Relaxed structures: Mn28Co

A second Co atom was put on Mn sites at different distances from the first, in Co-doped Mn. All runs used one cell of 29 atoms, in which the atoms and the lattice relaxed.

Mn28Co (I-43m), spin-polarized, relaxed in r2SCAN (doubtful):
{"group": "I-43m", "cell": {"a": 9.132}, "sites": [["Co", "2a", 0, 0, 0], ["Mn", "8c", 0.1708, 0.1708, 0.8292], ["Mn", "24g", 0.0341, 0.3542, 0.3542], ["Mn", "24g", 0.0898, 0.0898, 0.2822]]}

Mn28Co (I-43m), spin-polarized, relaxed in PBEsol:
{"group": "I-43m", "cell": {"a": 8.477}, "sites": [["Co", "2a", 0, 0, 0], ["Mn", "8c", 0.1813, 0.1813, 0.8187], ["Mn", "24g", 0.0355, 0.3567, 0.3567], ["Mn", "24g", 0.0888, 0.0888, 0.2823]]}

Mn27Co2 (Cm), close pair, spin-polarized, relaxed in r2SCAN (doubtful):
{"group": "Cm", "cell": {"a": 9.116, "b": 12.935, "c": 7.87, "beta": 124.94}, "sites": [["Co", "2a", 0.0004, 0, 0.0023], ["Co", "2a", 0.3224, 0.5, 0.2008], ["Mn", "2a", 0.1135, 0.5, 0.2889], ["Mn", "2a", 0.1369, 0.5, 0.8376], ["Mn", "2a", 0.3172, 0, 0.7036], ["Mn", "2a", 0.3464, 0, 0.3459], ["Mn", "2a", 0.498, 0.5, 0.6561], ["Mn", "4b", 0.0144, 0.3043, 0.3209], ["Mn", "4b", 0.0333, 0.3551, 0.0006], ["Mn", "4b", 0.0949, 0.0992, 0.3622], ["Mn", "4b", 0.1886, 0.1879, 0.1804], ["Mn", "4b", 0.1951, 0.1934, 0.6824], ["Mn", "4b", 0.2178, 0.4036, 0.6213], ["Mn", "4b", 0.2834, 0.0908, 0.0057], ["Mn", "4b", 0.3282, 0.3282, 0.0036], ["Mn", "4b", 0.3359, 0.3388, 0.3836], ["Mn", "4b", 0.4511, 0.1616, 0.6103], ["Mn", "4b", 0.4899, 0.3138, 0.8114]]}

Mn27Co2 (Cm), close pair, spin-polarized, relaxed in PBEsol:
{"group": "Cm", "cell": {"a": 8.477, "b": 11.979, "c": 7.336, "beta": 125.25}, "sites": [["Co", "2a", 0.1916, 0, 0.8232], ["Co", "2a", 0.4998, 0.5, 0.9994], ["Mn", "2a", 0.001, 0, 0.363], ["Mn", "2a", 0.1359, 0.5, 0.6371], ["Mn", "2a", 0.1782, 0.5, 0.2872], ["Mn", "2a", 0.3729, 0, 0.183], ["Mn", "2a", 0.3906, 0, 0.7119], ["Mn", "4b", 0.0084, 0.1858, 0.1934], ["Mn", "4b", 0.052, 0.339, 0.3907], ["Mn", "4b", 0.1614, 0.1595, 0.611], ["Mn", "4b", 0.1813, 0.1809, 0.9995], ["Mn", "4b", 0.2182, 0.4111, 0.0006], ["Mn", "4b", 0.275, 0.0971, 0.3719], ["Mn", "4b", 0.3041, 0.3045, 0.3208], ["Mn", "4b", 0.3137, 0.3142, 0.8045], ["Mn", "4b", 0.4034, 0.4037, 0.628], ["Mn", "4b", 0.4637, 0.1429, 0.9985], ["Mn", "4b", 0.4838, 0.1954, 0.6787]]}

Mn27Co2 (Cm), far pair, spin-polarized, relaxed in r2SCAN (doubtful):
{"group": "Cm", "cell": {"a": 9.067, "b": 12.739, "c": 7.894, "beta": 124.95}, "sites": [["Co", "2a", 0.3135, 0, 0.6952], ["Co", "2a", 0.4955, 0.5, 0.9944], ["Mn", "2a", 0.0061, 0, 0.6552], ["Mn", "2a", 0.1189, 0.5, 0.2988], ["Mn", "2a", 0.1433, 0.5, 0.8409], ["Mn", "2a", 0.3232, 0.5, 0.1997], ["Mn", "2a", 0.3424, 0, 0.3399], ["Mn", "4b", 0.0146, 0.3045, 0.3228], ["Mn", "4b", 0.0331, 0.3627, 0.0002], ["Mn", "4b", 0.0935, 0.0988, 0.3635], ["Mn", "4b", 0.1842, 0.1887, 0.1761], ["Mn", "4b", 0.1946, 0.19, 0.6835], ["Mn", "4b", 0.2219, 0.403, 0.6237], ["Mn", "4b", 0.2835, 0.091, 0.0083], ["Mn", "4b", 0.3274, 0.3249, 0.0031], ["Mn", "4b", 0.3338, 0.3373, 0.3832], ["Mn", "4b", 0.4515, 0.1557, 0.6136], ["Mn", "4b", 0.4903, 0.3109, 0.81]]}

Mn27Co2 (Cm), far pair, spin-polarized, relaxed in PBEsol:
{"group": "Cm", "cell": {"a": 8.483, "b": 11.959, "c": 7.339, "beta": 125.2}, "sites": [["Co", "2a", 0, 0, 0.9999], ["Co", "2a", 0.3186, 0, 0.7118], ["Mn", "2a", 0.1095, 0.5, 0.29], ["Mn", "2a", 0.1317, 0.5, 0.8217], ["Mn", "2a", 0.3071, 0.5, 0.1777], ["Mn", "2a", 0.3627, 0, 0.3623], ["Mn", "2a", 0.4979, 0.5, 0.6384], ["Mn", "4b", 0.0171, 0.305, 0.3211], ["Mn", "4b", 0.0353, 0.3585, 0.9992], ["Mn", "4b", 0.0968, 0.097, 0.371], ["Mn", "4b", 0.1848, 0.1855, 0.1923], ["Mn", "4b", 0.1956, 0.1951, 0.6782], ["Mn", "4b", 0.2262, 0.4022, 0.6295], ["Mn", "4b", 0.2833, 0.0893, 0.0004], ["Mn", "4b", 0.3202, 0.3186, 0.001], ["Mn", "4b", 0.3391, 0.3385, 0.3909], ["Mn", "4b", 0.4457, 0.1588, 0.6089], ["Mn", "4b", 0.4921, 0.3131, 0.8067]]}

Mn (I-43m), spin-polarized, relaxed in r2SCAN (doubtful):
{"group": "I-43m", "cell": {"a": 9.401}, "sites": [["Mn", "2a", 0, 0, 0], ["Mn", "8c", 0.1747, 0.1747, 0.8253], ["Mn", "24g", 0.042, 0.3584, 0.3584], ["Mn", "24g", 0.0966, 0.0966, 0.2893]]}
